Relaxed structures: InAlAsSb

Films of InAlAsSb with (11-20) faces were cut to different thicknesses. Each has the bulk's composition, and bare surfaces. Indices refer to the conventional cell of the ordered crystal (R3m). The in-plane lattice was held at the bulk's, and all atoms relaxed.

The (11-20) surface of InAlAsSb (R3m), 7.8 Å film, relaxed in PBEsol (VASP):
16
Lattice="7.3341 -0.0003 0 -2.0582 6.4074 0 0 0 18.828" pbc="T T F"
As 5.134 5.178 6.338
Sb 1.01 1.908 6.541
In 0.985 5.936 6.823
In 3.099 3.687 7.23
Al 6.251 3.322 7.499
As 4.8 1.534 8.421
Al 4.516 6.193 8.502
Sb 1.614 1.074 9.288
Sb 0.584 4.278 9.54
Al 5.545 2.989 10.326
As 3.771 4.737 10.407
Al 7.28 0.119 11.329
In 4.128 0.484 11.598
In 2.014 2.732 12.005
Sb -0.019 5.112 12.287
As 6.163 1.974 12.49
